Orthorhombic Rb2Sn2Cl5Br from first principles

Rb2Sn2Cl5Br was built from Cs2Pb2Cl5Br (Cmmm; itself made from CsPbCl3 by substitution) by replacing Pb by Ca, then replacing Cs by Rb, then replacing Ca by Sn.

Structure relaxed by PBEsol in the program VASP. Also run on that structure: the hybrid PBE0 (VASP). Relaxed separately: the machine-learned potential PET-OMat-S.

Computing times, on virtual CPUs of a shared server
Method | k-points | One run
PBEsol (VASP) | 3×3×5 | 2.8 min on 1 CPU
SCAN (VASP) | 3×3×5 | 7.1 min on 1 CPU
PBE0 (VASP) | 2×2×3 | 4.9 min on 2 CPUs
PET-OMat-S | n/a | under 1 s on 1 CPU
One run is the wall time to compute the 10-atom cell from scratch, at fixed geometry with those k-points, plus any analysis of its bands, orbitals and charges, which differs between methods.

A machine-learned potential finds that this structure, once disturbed, distorts and gains at least 34 meV per atom. The PBE0 k-mesh misses a band edge, which was reached by a step of 0.61 eV along the PBEsol bands. The formation energy's elemental references include the Br2 molecule.

The crystal is orthorhombic (Cmmm). Its primitive cell in extended XYZ format, in Å:
10
Lattice="5.666 5.5029 0 5.666 -5.5029 0 0 0 -5.472" pbc="T T T"
Cl 0 0 -2.736
Cl 2.833 2.751 -2.736
Cl 2.488 0 0
Cl 2.833 -2.751 -2.736
Cl 8.844 0 0
Br 5.666 0 -2.736
Rb 5.666 -3.102 0
Rb 5.666 3.102 0
Sn 2.783 0 -2.736
Sn 8.549 0 -2.736

Rb has 4 Cl at 3.46 to 3.64 Å; Sn has 1 Br at 2.88 and 5 Cl at 2.75 to 2.78 Å.

At 0 K, PBEsol finds it unstable, with imaginary vibration at the zone centre (down to 42i cm⁻¹).

Property | PBEsol | PBE0 | PET-OMat-S
Band gap (eV) | 0.59 | 1.88 | n/a
Formation energy (eV/atom) | −1.406 | n/a | −1.527
Volume per atom (Å³) | 34.12 | n/a | 36.31

In PBEsol the gap is nearly direct; the valence edge is mainly Cl p and Sn s; the conduction edge is mainly Sn p.